Relaxed structures: BiFeO3

Hydrostatic pressure was applied to BiFeO3. The atoms and the lattice relaxed at each pressure.

BiFeO3 (R3c), at 2 GPa, spin-polarized, relaxed in r2SCAN (VASP):
{"group": "R3c", "cell": {"a": 5.553, "c": 13.709}, "sites": [["Bi", "6a", 0, 0, 0.4969], ["Fe", "6a", 0, 0, 0.2218], ["O", "18b", 0.106, 0.3509, 0.2861]]}

BiFeO3 (R3c), at 2 GPa, spin-polarized, relaxed in PBE (Quantum ESPRESSO):
{"group": "R3c", "cell": {"a": 5.595, "c": 13.861}, "sites": [["Bi", "6a", 0, 0, 0.4975], ["Fe", "6a", 0, 0, 0.2226], ["O", "18b", 0.101, 0.3498, 0.2856]]}

BiFeO3 (R3c), at 4 GPa, spin-polarized, relaxed in r2SCAN (VASP):
{"group": "R3c", "cell": {"a": 5.534, "c": 13.597}, "sites": [["Bi", "6a", 0, 0, 0.0047], ["Fe", "6a", 0, 0, 0.2782], ["O", "18b", 0.0177, 0.4385, 0.0467]]}

BiFeO3 (R3c), at 4 GPa, spin-polarized, relaxed in PBE (Quantum ESPRESSO):
{"group": "R3c", "cell": {"a": 5.574, "c": 13.713}, "sites": [["Bi", "6a", 0, 0, 0.4955], ["Fe", "6a", 0, 0, 0.2227], ["O", "18b", 0.1006, 0.3502, 0.2862]]}

BiFeO3 (R3c), at 8 GPa, spin-polarized, relaxed in r2SCAN (VASP) (doubtful):
{"group": "R3c", "cell": {"a": 5.502, "c": 13.393}, "sites": [["Bi", "6a", 0, 0, 0.0075], ["Fe", "6a", 0, 0, 0.278], ["O", "18b", 0.0179, 0.4373, 0.0459]]}

BiFeO3 (R3c), at 8 GPa, spin-polarized, relaxed in PBE (Quantum ESPRESSO):
{"group": "R3c", "cell": {"a": 5.538, "c": 13.461}, "sites": [["Bi", "6a", 0, 0, 0.0077], ["Fe", "6a", 0, 0, 0.2769], ["O", "18b", 0.0174, 0.4336, 0.0461]]}
